Relaxed structures: YNi2B2C

In YNi2B2C, every B atom was replaced by P or Ga. Each began in the structure of YNi2B2C, and the atoms and the lattice relaxed within its symmetry.

YNi2B2C (I4/mmm), relaxed in PBE (VASP):
{"group": "I4/mmm", "cell": {"a": 3.545, "c": 10.402}, "sites": [["B", "4e", 0, 0, 0.1438], ["C", "2a", 0, 0, 0], ["Ni", "4d", 0, 0.5, 0.25], ["Y", "2b", 0, 0, 0.5]]}
